Relaxed structures: CaCu2GeS4

In CaCu2GeS4, one S atom in 16 was replaced by P, Cl or Se. All runs used one cell of 32 atoms, in which the atoms and the lattice relaxed.

P substituting for S in CaCu2GeS4 (I-42m), 1 in 16, spin-polarized, relaxed in r2SCAN:
32
Lattice="-5.9432 -5.9432 0 -5.9697 5.9697 0.0441 -5.9192 -0.0239 -9.121" pbc="T T T"
Ge -8.896 -2.991 -9.076
Ge -8.894 2.951 -9.069
S -13.502 -1.653 -7.903
S -10.233 1.615 -7.903
S -10.189 -4.274 -7.798
S -7.613 -1.698 -7.798
Cu -11.9 -2.968 -6.816
Cu -8.918 0.013 -6.816
Cu -14.907 -0.047 -6.726
Cu -11.84 3.021 -6.726
S -10.566 -1.32 -5.774
S -13.181 1.295 -5.837
S -7.27 1.326 -5.808
P -10.546 4.603 -5.834
Ge -11.882 -0.004 -4.57
Ge -5.917 -0.026 -4.644
Ca -8.877 -3.01 -4.299
Ca -8.871 2.928 -4.176
S -7.19 -1.181 -3.179
S -10.714 1.241 -3.159
S -4.763 1.247 -3.179
S -7.184 4.771 -3.159
Cu -5.972 -2.956 -2.303
Cu -2.987 0.029 -2.303
Cu -8.953 0.017 -2.248
Cu -5.961 3.01 -2.248
S -4.17 -1.773 -1.4
S -7.677 -4.209 -1.318
S -10.164 -1.723 -1.305
S -7.738 1.795 -1.336
Ca -5.945 0.002 -0.424
Ca -11.895 0.008 -0.094

P substituting for S in CaCu2GeS4 (I-42m), 1 in 16, spin-polarized, relaxed in PBEsol:
32
Lattice="-5.8856 -5.8856 0 -5.8793 5.8793 0.0517 -5.8401 -0.0454 -9.1392" pbc="T T T"
Ge -8.8 -2.971 -9.104
Ge -8.763 2.878 -9.089
Ca -11.675 5.789 -9.012
S -13.321 -1.657 -7.91
S -10.114 1.55 -7.91
S -10.052 -4.234 -7.755
S -7.537 -1.719 -7.755
Cu -11.762 -2.962 -6.823
Cu -14.684 -0.102 -6.767
Cu -8.809 -0.009 -6.823
Cu -11.67 2.913 -6.767
S -13.008 1.237 -5.884
P -10.388 4.502 -5.875
S -10.426 -1.345 -5.807
S -7.183 1.297 -5.844
Ge -5.831 -0.055 -4.656
Ge -11.731 -0.04 -4.575
Ca -8.756 -3.015 -4.383
Ca -8.755 2.869 -4.202
S -7.132 -1.197 -3.186
S -10.573 1.218 -3.165
S -4.689 1.247 -3.186
S -7.104 4.688 -3.165
Cu -5.933 -2.942 -2.306
Cu -2.944 0.047 -2.306
Cu -8.858 -0.004 -2.249
Cu -5.882 2.972 -2.249
S -4.137 -1.749 -1.45
S -7.636 1.751 -1.358
S -7.539 -4.232 -1.274
S -10.069 -1.702 -1.292
Ca -5.874 -0.011 -0.417

Cl substituting for S in CaCu2GeS4 (I-42m), 1 in 16, spin-polarized, relaxed in r2SCAN:
32
Lattice="-5.8467 -5.8467 0 -5.8472 5.8472 0.1553 -5.7191 -0.1275 -9.6631" pbc="T T T"
Ge -8.684 -3.01 -9.634
Ge -8.603 2.756 -9.581
Ca -5.653 -0.194 -9.38
S -13.085 -1.786 -8.349
S -9.907 1.391 -8.349
S -9.879 -4.238 -8.235
S -7.455 -1.815 -8.235
Cu -14.122 0.02 -7.468
Cu -11.713 2.428 -7.468
Cu -11.561 -3.04 -7.079
Cu -8.653 -0.133 -7.079
Cl -10.241 4.395 -6.634
S -6.984 1.138 -6.072
S -10.325 -1.369 -5.977
S -12.914 1.221 -5.981
Ca -8.748 2.901 -4.981
Ge -11.625 -0.069 -4.706
Ge -5.757 -0.089 -4.555
Ca -8.67 -3.024 -4.486
S -10.436 1.32 -3.421
S -7.166 4.589 -3.421
S -7.178 -1.172 -3.139
S -4.675 1.331 -3.139
Cu -5.876 -2.978 -2.373
Cu -2.869 0.03 -2.373
Cu -8.905 0.082 -2.201
Cu -5.928 3.058 -2.201
S -4.114 -1.733 -1.452
S -7.437 -4.256 -1.226
S -10.052 -1.642 -1.179
S -7.599 1.752 -1.208
Ca -5.823 -0.024 -0.363

Cl substituting for S in CaCu2GeS4 (I-42m), 1 in 16, spin-polarized, relaxed in PBEsol:
32
Lattice="-5.7842 -5.7842 0 -5.7826 5.7826 0.1561 -5.6559 -0.1283 -9.6249" pbc="T T T"
Ge -8.591 -2.978 -9.594
Ge -8.5 2.716 -9.538
Ca -11.349 5.565 -9.207
S -12.93 -1.756 -8.293
S -9.813 1.362 -8.293
S -9.791 -4.198 -8.183
S -7.37 -1.778 -8.183
Cu -13.991 0.019 -7.43
Cu -11.588 2.422 -7.43
Cu -11.442 -3.011 -7.041
Cu -8.558 -0.127 -7.041
Cl -10.142 4.358 -6.626
S -6.908 1.124 -6.05
S -10.194 -1.374 -5.966
S -12.787 1.219 -5.97
Ca -8.655 2.871 -4.98
Ge -11.495 -0.073 -4.688
Ge -5.655 -0.129 -4.554
Ca -8.57 -2.998 -4.437
S -10.32 1.328 -3.392
S -7.112 4.535 -3.392
S -7.106 -1.159 -3.105
S -4.625 1.322 -3.105
Cu -5.829 -2.941 -2.362
Cu -2.843 0.045 -2.362
Cu -8.81 0.096 -2.197
Cu -5.88 3.026 -2.197
S -4.065 -1.719 -1.49
S -7.333 -4.236 -1.222
S -9.937 -1.632 -1.218
S -7.502 1.718 -1.211
Ca -5.746 -0.038 -0.366

Se substituting for S in CaCu2GeS4 (I-42m), 1 in 16, relaxed in r2SCAN:
32
Lattice="-5.9498 -5.9498 0 -5.9043 5.9043 0.0209 -5.9095 -0.0403 -9.3343" pbc="T T T"
Ge -8.906 -2.994 -9.318
Ge -8.856 2.906 -9.297
S -13.47 -1.735 -8.086
S -10.165 1.571 -8.086
S -10.176 -4.301 -8.048
S -7.599 -1.724 -8.048
Cu -14.7 -0.036 -7.073
Cu -11.864 2.8 -7.073
Cu -11.848 -3.025 -6.989
Cu -8.875 -0.052 -6.989
S -10.542 -1.358 -5.938
S -13.139 1.239 -5.937
S -7.234 1.284 -5.941
Se -10.459 4.509 -5.949
Ge -11.841 -0.059 -4.686
Ge -5.938 -0.012 -4.676
Ca -8.882 -3.018 -4.42
Ca -8.79 2.84 -4.198
S -7.179 -1.231 -3.271
S -10.66 1.167 -3.256
S -4.719 1.23 -3.271
S -7.116 4.71 -3.256
Cu -5.961 -2.981 -2.339
Cu -8.921 -0.043 -2.307
Cu -2.969 0.011 -2.339
Cu -5.907 2.971 -2.307
S -7.677 -4.222 -1.368
S -4.2 -1.75 -1.417
S -7.688 1.738 -1.393
S -10.138 -1.761 -1.325
Ca -5.939 -0.011 -0.291
Ca -11.86 -0.039 -0.126

Se substituting for S in CaCu2GeS4 (I-42m), 1 in 16, relaxed in PBEsol:
32
Lattice="-5.879 -5.879 0 -5.8353 5.8353 0.0251 -5.8364 -0.0426 -9.344" pbc="T T T"
Ge -8.8 -2.958 -9.32
Ge -8.749 2.87 -9.295
S -13.292 -1.702 -8.073
S -10.056 1.534 -8.073
S -10.068 -4.27 -8.04
S -7.488 -1.69 -8.04
Cu -14.529 -0.038 -7.078
Cu -11.72 2.771 -7.078
Cu -11.7 -2.993 -6.994
Cu -8.765 -0.058 -6.994
S -10.399 -1.36 -5.957
S -12.997 1.239 -5.959
S -7.154 1.275 -5.971
Se -10.304 4.425 -5.953
Ge -11.7 -0.058 -4.697
Ge -5.86 -0.019 -4.69
Ca -8.77 -2.988 -4.418
Ca -8.659 2.78 -4.189
S -7.104 -1.218 -3.261
S -4.661 1.225 -3.261
S -10.537 1.163 -3.239
S -7.042 4.658 -3.239
Cu -5.893 -2.937 -2.339
Cu -8.818 -0.038 -2.306
Cu -2.942 0.014 -2.339
Cu -5.841 2.939 -2.306
S -7.584 -4.174 -1.386
S -4.161 -1.718 -1.43
S -7.596 1.717 -1.409
S -10.026 -1.732 -1.338
Ca -5.874 -0.005 -0.29
Ca -11.724 -0.034 -0.137
